Cubic RuAgCuGa from first principles

RuAgCuGa was derived from RuAgCuAl (F-43m; itself made from Cu3Al by substitution) by replacing Al by Ga.

The geometry is from PBEsol (420 eV cutoff) under symmetry constraints. Values from the machine-learned potential PET-OMAD-S follow a separate relaxation.

Computing times, on virtual CPUs of a shared Intel Xeon (Granite Rapids) server
Method | k-points | One run
PBEsol | 10×10×10 | 25 s on 1 CPU
r2SCAN | 10×10×10 | 16 s on 1 CPU
PET-OMAD-S | n/a | under 1 s on 1 CPU
One run is the wall time to compute the 4-atom cell from scratch, at fixed geometry with those k-points, plus any analysis of its bands, orbitals and charges, which differs between methods.

The plasma energy is the unscreened one, from the bands' slopes on the Fermi surface, which was sampled on a fine grid of its own, and not on the k-mesh. It is not the plasmon's energy, which is shifted by transitions between bands. Among metals that have been measured, Drude fits to optical data mostly come within 10% of such values for simple and noble metals. They are up to about 40% lower for transition metals and their compounds, and lower still for strongly correlated ones. The resistivity is only the part that phonons cause in a perfect, ordered crystal, by the Boltzmann equation with harmonic phonons and no thermal expansion. In tests, half of 39 compounds measured 1.2 to 2 times PBEsol's, in part from their defects. A third measured more, carbides often several times as much, and a few somewhat less.

Property | Method and value
Formation energy (eV/atom) | PBEsol gives 0.043, PET-OMAD-S gives 0.035
Volume per atom (Å³) | PBEsol gives 13.70, PET-OMAD-S gives 13.64
Resistivity from phonons at 300 K (mean over directions), in μΩ cm | PBEsol gives 6.90
Drude plasma energy (mean over directions), in eV | PBEsol gives 4.72

It has no band gap in PBEsol, and the states at the Fermi level are mainly Ru d.

At 0 K, PBEsol finds no imaginary vibration in a supercell of 108 atoms. In PBEsol it is unstable against its elements.

The crystal is cubic (F-43m). Its primitive cell in extended XYZ format, in Å:
4
Lattice="0 3.0145 3.0145 3.0145 0 3.0145 3.0145 3.0145 0" pbc="T T T"
Ga 0 0 0
Cu 3.015 3.015 3.015
Ru 1.507 1.507 1.507
Ag 4.522 4.522 4.522